Crystal record: Mo2CuRuIr2 (Pmm2)

Mo2CuRuIr2 was derived from MoRuIr (Imm2; itself made from Ru by substitution) by making a 1 + 1 superlattice of Ru and Cu (010) planes (on the ordered crystal's own axes).

The geometry is from r2SCAN (VASP, 500 eV cutoff) under symmetry constraints. Values from PBE (Quantum ESPRESSO) and the machine-learned potential MACE-MPA-0 follow a separate relaxation.

Computing times, on virtual CPUs of a shared server
Method | k-points | One run
r2SCAN (VASP) | 15×11×5 | not given
r2SCAN (GPAW) | 15×11×5 | 3.4 min on 8 CPUs
PBE (Quantum ESPRESSO) | 15×11×5 | not given
rSCAN (VASP) | 15×11×5 | not given
MACE-MPA-0 | n/a | under 1 s on 1 CPU
One run is the wall time to compute the 6-atom cell from scratch, at fixed geometry with those k-points, plus any analysis of its bands, orbitals and charges, which differs between methods.

The density of states is a broadened average over interpolated bands, and can be 20% or more from the value at the Fermi level itself.

Orthorhombic, Pmm2 (No. 25), with a = 2.739 Å, b = 3.832 Å, c = 8.110 Å
Mo 1a (0, 0, 0.666), 1d (1/2, 1/2, 0.166)
Cu 1a (0, 0, 0.998)
Ru 1d (1/2, 1/2, 0.499)
Ir 1a (0, 0, 0.327), 1d (1/2, 1/2, 0.844)

Formation energy (eV/atom): r2SCAN gives −0.088, PBE gives −0.080, MACE-MPA-0 gives −0.070
Volume per atom (Å³): r2SCAN gives 14.19, PBE gives 14.36, MACE-MPA-0 gives 14.33
Bulk modulus (GPa): MACE-MPA-0 gives 284
Density of states within 0.4 eV of E_F (states/eV per atom): r2SCAN gives 0.79, PBE gives 0.86

It has no band gap in r2SCAN, and the states at the Fermi level are mainly Mo d, Ir d and Ru d.

At 0 K, MACE-MPA-0 finds no imaginary vibration in a supercell of 48 atoms.